Cubic Cu6NBr3 from first principles

This crystal was built from Li6NBr3 (Fm-3m) by replacing Li by Cu.

We optimised the atoms and lattice with plane-wave PBEsol in Quantum ESPRESSO, keeping the symmetry. For comparison we relaxed it with the machine-learned potential PET-OMat-S and PBE+D4 (VASP).

Computing times, on virtual CPUs of a shared server
Method | k-points | One run
PBEsol (Quantum ESPRESSO) | 6×6×6 | 2.4 min on 6 CPUs
PBE+D4 (VASP) | 6×6×6 | not given
PET-OMat-S | n/a | under 1 s on 1 CPU
One run is the wall time to compute the 10-atom cell from scratch, at fixed geometry with those k-points, plus any analysis of its bands, orbitals and charges, which differs between methods.

A machine-learned potential finds that this structure, once disturbed, distorts and gains at least 229 meV per atom. The formation energy's elemental references include the Br2 molecule.

Property | Method and value
Band gap (eV) | PBEsol gives 0.31, PBE+D4 gives 0.30
Formation energy (eV/atom) | PBEsol gives 0.238, PET-OMat-S gives 0.203, PBE+D4 gives 0.224
Volume per atom (Å³) | PBEsol gives 16.47, PET-OMat-S gives 17.48, PBE+D4 gives 16.86
Bulk modulus (GPa) | PET-OMat-S gives 55
Harmonic-mean electron mass (m_e) | PBE+D4 gives 0.293
Harmonic-mean hole mass (m_e) | PBE+D4 gives 0.66

In PBEsol the gap is indirect.

At 0 K, PET-OMat-S finds it unstable, with imaginary vibration at the zone centre (down to 60i cm⁻¹). In PBEsol it is unstable against its elements.

Cubic, Fm-3m (No. 225), with a = 8.701 Å
Cu 24e (0, 0, 0.281)
N 4b (0, 0, 1/2)
Br 8c (1/4, 1/4, 1/4), 4a (0, 0, 0)

Cu has 5 Br at 2.45 to 3.09 and 1 N at 1.90 Å.